La4Y3ScO12 (P-1)

This crystal was modelled from LaScO3 (Pnma) by replacing 75% of the Sc by Y in an ordered pattern.

Method
The geometry is from PBEsol (VASP, 520 eV cutoff) under symmetry constraints. Single-point runs followed with the hybrid HSE06 (VASP). Values from the machine-learned potential MACE-MPA-0 follow a separate relaxation.

Computing times, on virtual CPUs of a shared AMD EPYC server
Method | k-points | One run
PBEsol (VASP) | 4×3×4 | 4.3 min on 8 CPUs
r2SCAN (VASP) | 4×3×4 | 10 min on 8 CPUs
HSE06 (VASP) | 2×2×2 | 11 min on 16 CPUs
MACE-MPA-0 | n/a | under 1 s on 1 CPU
One run is the wall time to compute the 20-atom cell from scratch, at fixed geometry with those k-points, plus any analysis of its bands, orbitals and charges, which differs between methods.

Structure
The crystal is triclinic, P-1 (No. 2), with a = 5.781 Å, b = 5.981 Å, c = 8.382 Å, α = 90.4°, β = 90.1°, γ = 90.0°. Its sites are O 2i (0.373, 0.444, 0.251), 2i (0.123, 0.947, 0.259), 2i (0.293, 0.192, 0.560), 2i (0.190, 0.706, 0.561), 2i (0.806, 0.304, 0.074), 2i (0.305, 0.196, 0.923); Y 1a (0, 0, 0), 1e (1/2, 1/2, 0), 1h (1/2, 1/2, 1/2); Sc 1b (0, 0, 1/2); La 2i (0.518, 0.049, 0.258), 2i (0.016, 0.447, 0.743). La has 6 O at 2.34 to 2.75 Å; Y has 6 O at 2.21 to 2.31 Å; Sc has 6 O at 2.10 to 2.17 Å.

Properties
Property | PBEsol | HSE06 | MACE-MPA-0
Band gap (eV) | 4.17 | 6.14 | n/a
Formation energy (eV/atom) | −3.591 | n/a | −3.635
Volume per atom (Å³) | 14.49 | n/a | 15.03
Harmonic-mean electron mass (m_e) | 1.809 | n/a | n/a

In PBEsol the gap is indirect; the valence edge is mainly O p; the conduction edge is mainly La f, Sc d and Y d.

Stability
At 0 K, MACE-MPA-0 finds no imaginary vibration in a supercell of 80 atoms. Its PBEsol energy of mixing from LaScO3 and LaYO3 in the Pnma structure is +10 meV/atom.